Relaxed structures: Mn4InAlB4

Shear strain was applied to Mn4InAlB4 between [001] and [100]. The strain is the decrease of the right angle between them, in hundredths of a radian. Indices refer to the conventional cell of the ordered crystal (Cmmm). Only the atoms relaxed in the strained cells.

Mn4InAlB4 (Cmmm), spin-polarized, relaxed in PBEsol (VASP):
{"group": "Cmmm", "cell": {"a": 2.853, "b": 11.85, "c": 5.673}, "sites": [["Al", "2d", 0, 0, 0.5], ["B", "4i", 0, 0.2099, 0], ["B", "4j", 0, 0.2063, 0.5], ["In", "2a", 0, 0, 0], ["Mn", "8n", 0, 0.3438, 0.2537]]}

Mn4InAlB4 (Cmmm), +0.75% shear strain between [001] and [100], spin-polarized, relaxed in PBEsol (VASP):
{"group": "C2/m", "cell": {"a": 2.853, "b": 11.85, "c": 5.672, "beta": 90.43}, "sites": [["Al", "2c", 0, 0, 0.5], ["B", "4g", 0, 0.2099, 0], ["B", "4h", 0, 0.2063, 0.5], ["In", "2a", 0, 0, 0], ["Mn", "8j", 0.0002, 0.3438, 0.7463]]}

Mn4InAlB4 (Cmmm), +1.5% shear strain between [001] and [100], spin-polarized, relaxed in PBEsol (VASP):
{"group": "C2/m", "cell": {"a": 2.853, "b": 11.85, "c": 5.673, "beta": 90.86}, "sites": [["Al", "2c", 0, 0, 0.5], ["B", "4g", 0, 0.2099, 0], ["B", "4h", 0, 0.2063, 0.5], ["In", "2a", 0, 0, 0], ["Mn", "8j", 0.0004, 0.3438, 0.7463]]}

Mn4InAlB4 (Cmmm), +2.25% shear strain between [001] and [100], spin-polarized, relaxed in PBEsol (VASP):
{"group": "C2/m", "cell": {"a": 2.853, "b": 11.85, "c": 5.673, "beta": 91.29}, "sites": [["Al", "2c", 0, 0, 0.5], ["B", "4g", 0, 0.2099, 0], ["B", "4h", 0, 0.2063, 0.5], ["In", "2a", 0, 0, 0], ["Mn", "8j", 0.0006, 0.3438, 0.7463]]}
